Orthorhombic Mo7WCr from first principles

Mo7WCr was modelled from Mo8Cr (I4/mmm) by replacing 12.5% of the Mo by W in an ordered pattern.

Method
Our DFT code relaxed the cell in r2SCAN, with our DFT code's soft PAW datasets, plane waves to 500 eV, Gaussian smearing of 0.1 eV. A copy was also relaxed with the hybrid HSE06 (our DFT code), PBEsol (our DFT code) and the machine-learned potential PET-OMat-S.

Computing times, on virtual CPUs of a shared Intel Xeon server
Method | k-points | One run
r2SCAN (our DFT code) | 10×10×10 | 3.7 min on 2 CPUs
r2SCAN (VASP) | 10×10×10 | not given
PBEsol (our DFT code) | 10×10×10 | 3.9 min on 1 CPU
r2SCAN+rVV10 (our DFT code) | 10×10×10 | 4.8 min on 1 CPU
HISS (our DFT code) | 10×10×10 | 2.5 min on 16 CPUs
HSE06 (our DFT code) | 10×10×10 | 2.1 min on 16 CPUs
PET-OMat-S | n/a | under 1 s on 1 CPU
One run is the wall time to compute the 9-atom cell from scratch, at fixed geometry with those k-points, plus any analysis of its bands, orbitals and charges, which differs between methods.

The properties listed below are for a state with no moment on Cr. HSE06 tends to make a metal's bands too wide and its moments too large, so a GGA is often nearer to measurement. The density of states is a broadened average over interpolated bands, and can be 20% or more from the value at the Fermi level itself.

Structure
The crystal is orthorhombic, Fmm2 (No. 42), with a = 3.127 Å, b = 13.250 Å, c = 13.232 Å. Its sites are Cr 4a (0, 0, 0.0003); W 4a (0, 0, 0.6634); Mo 4a (0, 0, 0.3364), 8c (0, 0.1636, 0.4999), 8c (0, 0.3345, 0.3345), 8c (0, 0.1658, 0.1655).

Properties
Method | Formation energy (eV/atom) | Volume per atom (Å³) | Bulk modulus (GPa) | Density of states within 0.4 eV of E_F (states/eV per atom)
r2SCAN | 0.060 | 15.23 | n/a | 0.61
HSE06 | 0.145 | 15.03 | n/a | 0.45
PBEsol | 0.028 | 14.94 | n/a | 0.67
PET-OMat-S | 0.031 | 15.40 | 249 | n/a

It has no band gap in r2SCAN, and the states at the Fermi level are mainly Mo d. It has none in HISS or HSE06 either.

Stability
At 0 K, PET-OMat-S finds no imaginary vibration in a supercell of 18 atoms. In r2SCAN it is unstable against its elements.